Relaxed structures: Sr2PbZrO6

Hydrostatic pressure was applied to Sr2PbZrO6. The atoms and the lattice relaxed at each pressure.

Sr2PbZrO6 (P4/mmm), at 1.5 GPa, relaxed in PBEsol (VASP):
{"group": "P4/mmm", "cell": {"a": 4.171, "c": 8.294}, "sites": [["O", "2e", 0, 0.5, 0.5], ["O", "2f", 0, 0.5, 0], ["O", "2g", 0, 0, 0.2452], ["Pb", "1b", 0, 0, 0.5], ["Sr", "2h", 0.5, 0.5, 0.2478], ["Zr", "1a", 0, 0, 0]]}

Sr2PbZrO6 (P4/mmm), at 3 GPa, relaxed in PBEsol (VASP):
{"group": "P4/mmm", "cell": {"a": 4.158, "c": 8.267}, "sites": [["O", "2e", 0, 0.5, 0.5], ["O", "2f", 0, 0.5, 0], ["O", "2g", 0, 0, 0.2453], ["Pb", "1b", 0, 0, 0.5], ["Sr", "2h", 0.5, 0.5, 0.2479], ["Zr", "1a", 0, 0, 0]]}

Sr2PbZrO6 (P4/mmm), at 4.5 GPa, relaxed in PBEsol (VASP):
{"group": "P4/mmm", "cell": {"a": 4.145, "c": 8.242}, "sites": [["O", "2e", 0, 0.5, 0.5], ["O", "2f", 0, 0.5, 0], ["O", "2g", 0, 0, 0.2454], ["Pb", "1b", 0, 0, 0.5], ["Sr", "2h", 0.5, 0.5, 0.248], ["Zr", "1a", 0, 0, 0]]}
